Mg2GaAl3O8 (R-3m)

This crystal was modelled from Zn2GaAl3O8 (R-3m; itself made from ZnAl2O4 by substitution) by replacing Zn by Mg.

How was it computed?
Quantum ESPRESSO relaxed the cell in PBEsol, with GBRV 1.5 ultrasoft PBEsol pseudopotentials, cutoffs of 50 Ry for the orbitals and 400 Ry for the density, and Gaussian smearing of 0.02 eV. That geometry also served for the hybrid HSE06@PBE (GPAW). A copy was also relaxed with the machine-learned potential SevenNet-0.

Computing times, on virtual CPUs of a shared server
Method | k-points | One run
PBEsol (Quantum ESPRESSO) | 5×5×5 | 2.6 min on 2 CPUs
r2SCAN (VASP) | 5×5×5 | not given
HSE06@PBE (GPAW) | 3×3×3 | not given
SevenNet-0 | n/a | under 1 s on 1 CPU
One run is the wall time to compute the 14-atom cell from scratch, at fixed geometry with those k-points, plus any analysis of its bands, orbitals and charges, which differs between methods.

What does the calculation predict?
Property | Method and value
Band gap (eV) | PBEsol gives 4.43, HSE06@PBE gives 6.25
Formation energy (eV/atom) | PBEsol gives −2.840, SevenNet-0 gives −2.801
Volume per atom (Å³) | PBEsol gives 9.76, SevenNet-0 gives 9.99
Bulk modulus (GPa) | SevenNet-0 gives 175
Harmonic-mean electron mass (m_e) | PBEsol gives 0.350

In PBEsol the gap is indirect; the valence edge is mainly O p; the conduction edge is mainly O s and Mg s.

What is known of its stability?
At 0 K, SevenNet-0 finds no imaginary vibration at the zone centre.

Where are the atoms?
The crystal is trigonal (R-3m). Its primitive cell in extended XYZ format, in Å:
14
Lattice="2.8793 1.6624 4.7563 -2.8793 1.6624 4.7563 0 -3.3247 4.7563" pbc="T T T"
O 1.306 0.754 5.837
O 0 0 10.514
O 0 1.508 8.432
O 1.306 -0.754 8.432
O 0 -1.508 5.837
O -1.306 0.754 5.837
O -1.306 -0.754 8.432
O 0 0 3.755
Al 0 1.662 4.756
Al 1.44 -0.831 4.756
Al -1.44 -0.831 4.756
Mg 0 0 1.789
Mg 0 0 12.48
Ga 0 0 7.134